Tetragonal Sr2Al2O5 from first principles

This crystal was derived from Sr2Sc2O5 (P4/mmm) by replacing Sc by Al.

The geometry is from r2SCAN (VASP, 520 eV cutoff) under symmetry constraints. Single-point runs followed with the hybrid HSE06 (VASP) and RPA@r2SCAN (VASP). Values from PBEsol (VASP) follow a separate relaxation.

Computing times, on virtual CPUs of a shared Intel Xeon server
Method | k-points | One run
r2SCAN (VASP) | 8×8×4 | 3.9 min on 2 CPUs
PBEsol (VASP) | 8×8×4 | 76 s on 1 CPU
HSE06 (VASP) | 8×8×4 | 9.6 min on 16 CPUs
RPA@r2SCAN (VASP) | n/a | 44 min on 16 CPUs
HSE06+BSE (VASP) | 6×6×3 | 4.6 min on 16 CPUs
One run is the wall time to compute the 9-atom cell from scratch, at fixed geometry with those k-points, plus any analysis of its bands, orbitals and charges, which differs between methods. HSE06 (VASP) takes its exact exchange from every second k-point along each axis. The time of a method with +BSE in its name includes its semilocal bands and screening, but not the run whose gap it borrows. The RPA's time for a cell covers about twenty starts of its program, on the primitive cell and several k-meshes, which count as one run.

The RPA's numerical error is about 5 meV per atom in a crystal with a clear gap and 15 in one without, or at times three times that, so it doesn't resolve smaller differences. Optical values are for the mean permittivity over polarisations, from direct transitions, broadened by 0.1 eV or more, and lack excitons, local fields and phonons. They have a k-mesh of their own (14×14×8), which can leave them a few per cent off. For HSE06 they come from the transitions of r2SCAN, all moved by the difference between the direct gaps, which can jump by a few tenths of an eV where that gap changes its k-point or its bands. The onset of absorption is not the band gap. In tests on known crystals, it was typically 23% too low in PBEsol and 8% too low in r2SCAN, but 9% too high with the hybrid HSE06. In tests on transparent crystals, the index at 589 nm was typically 11% too high in PBEsol and 6% too high in r2SCAN, and 3 or 4% off with the hybrid HSE06.

The crystal is tetragonal (P4/mmm). Its primitive cell in POSCAR format:
Sr2Al2O5
1.0
3.7485 0 0
0 0 -3.7485
0 7.6688 0
O Al Sr
5 2 2
Direct
0.5 0.5 0
0 0.5 0.2745
0 0.5 0.7255
0.5 0 0.2745
0.5 0 0.7255
0.5 0.5 0.2321
0.5 0.5 0.7679
0 0 0
0 0 0.5

At 0 K, PBEsol finds no imaginary vibration at the zone centre, though the machine-learned potential CHGNet 0.3.0 finds it unstable against strain.

Property | r2SCAN | HSE06 | PBEsol | RPA@r2SCAN
Band gap (eV) | 2.22 | 3.23 | 1.63 | n/a
Formation energy (eV/atom) | −3.216 | n/a | −3.011 | −3.245
Volume per atom (Å³) | 11.97 | n/a | 11.91 | n/a
Onset of strong absorption (10 per μm), in eV | 5.02 | 5.93 | 4.36 | n/a
Reflectance at 589 nm (%) | 9.5 | 8.3 | 11.6 | n/a
Refractive index at 589 nm | 1.89 | 1.81 | 2.04 | n/a

In r2SCAN the gap is indirect; the valence edge is mainly O p; the conduction edge is mainly Al s, O s and O p. Excitons were added by the Bethe-Salpeter equation (HSE06+BSE, in VASP), on r2SCAN bands moved rigidly to the gap of HSE06. In tests, such excitons' binding energies lay 10 to 90% above those of published calculations. The ions are held still. In a polar crystal their screening weakens the real binding, at times severalfold if it is well under 1 eV. In HSE06+BSE, the lowest direct exciton's binding energy is 0.77 eV. The binding energy counts from the smallest direct gap, and that exciton is dark or weak.